Crystal record: FeCuSi2 (Pmn21)

FeCuSi2 was derived from CoCuSi2 (Pmn21; itself made from PtSi by substitution) by replacing Co by Fe.

The geometry is from PBEsol (GPAW, 650 eV cutoff) under symmetry constraints. Single-point runs followed with rSCAN (VASP). Values from the machine-learned potential PET-OMat-S follow a separate relaxation.

Computing times, on virtual CPUs of a shared server
Method | k-points | One run
PBEsol (GPAW) | 12×8×7 | 2.5 min on 8 CPUs
rSCAN (VASP) | 12×8×7 | not given
PET-OMat-S | n/a | under 1 s on 1 CPU
One run is the wall time to compute the 8-atom cell from scratch, at fixed geometry with those k-points, plus any analysis of its bands, orbitals and charges, which differs between methods.

The density of states is a broadened average over interpolated bands, and can be 20% or more from the value at the Fermi level itself. The spins were started parallel, and another order may lie lower.

The crystal is orthorhombic (Pmn21). Its primitive cell in POSCAR format:
FeCuSi2
1.0
3.0982 0 0
0 5.3732 0
0 0 5.901
Si Fe Cu
4 2 2
Direct
0.5 0.0582 0.9364
0 0.4222 0.0675
0.5 0.5778 0.5675
0 0.9418 0.4364
0.5 0.2459 0.3095
0 0.7541 0.8095
0 0.2641 0.6867
0.5 0.7359 0.1867

Property | PBEsol | PET-OMat-S | rSCAN
Formation energy (eV/atom) | −0.252 | −0.159 | n/a
Spin moment per atom (μB) | 0.24 | n/a | 0.25
Volume per atom (Å³) | 12.28 | 12.35 | n/a
Bulk modulus (GPa) | n/a | 145 | n/a
Density of states at E_F (states/eV per atom) | 0.31 | n/a | 0.18

It has no band gap in PBEsol, and the states at the Fermi level are mainly Fe d.

At 0 K, PET-OMat-S finds no imaginary vibration in a supercell of 16 atoms.